Relaxed structures: Ca2ZnN2

In Ca2ZnN2, a fraction x of the Zn atoms was replaced by Cd. Every composition used one cell of 10 atoms with 2 of these sites, and the atoms and the lattice relaxed.

Ca2ZnN2 (I4/mmm), relaxed in vdW-DF-C09 (SIESTA):
{"group": "I4/mmm", "cell": {"a": 3.534, "c": 12.538}, "sites": [["Ca", "4e", 0, 0, 0.3371], ["N", "4e", 0, 0, 0.1468], ["Zn", "2a", 0, 0, 0]]}

Ca4ZnCdN4 (Cmmm), relaxed in vdW-DF-C09 (SIESTA):
{"group": "Cmmm", "cell": {"a": 4.991, "b": 13.017, "c": 4.987}, "sites": [["Ca", "4i", 0, 0.3362, 0], ["Ca", "4j", 0, 0.1678, 0.5], ["Cd", "2a", 0, 0, 0], ["N", "4i", 0, 0.1576, 0], ["N", "4j", 0, 0.3575, 0.5], ["Zn", "2c", 0, 0.5, 0.5]]}

Ca2CdN2 (I4/mmm), relaxed in PBEsol (VASP):
{"group": "I4/mmm", "cell": {"a": 3.551, "c": 13.365}, "sites": [["Ca", "4e", 0, 0, 0.3308], ["Cd", "2a", 0, 0, 0], ["N", "4e", 0, 0, 0.1536]]}

Ca2CdN2 (I4/mmm), relaxed in vdW-DF-C09 (SIESTA):
{"group": "I4/mmm", "cell": {"a": 3.537, "c": 13.426}, "sites": [["Ca", "4e", 0, 0, 0.3313], ["Cd", "2a", 0, 0, 0], ["N", "4e", 0, 0, 0.154]]}
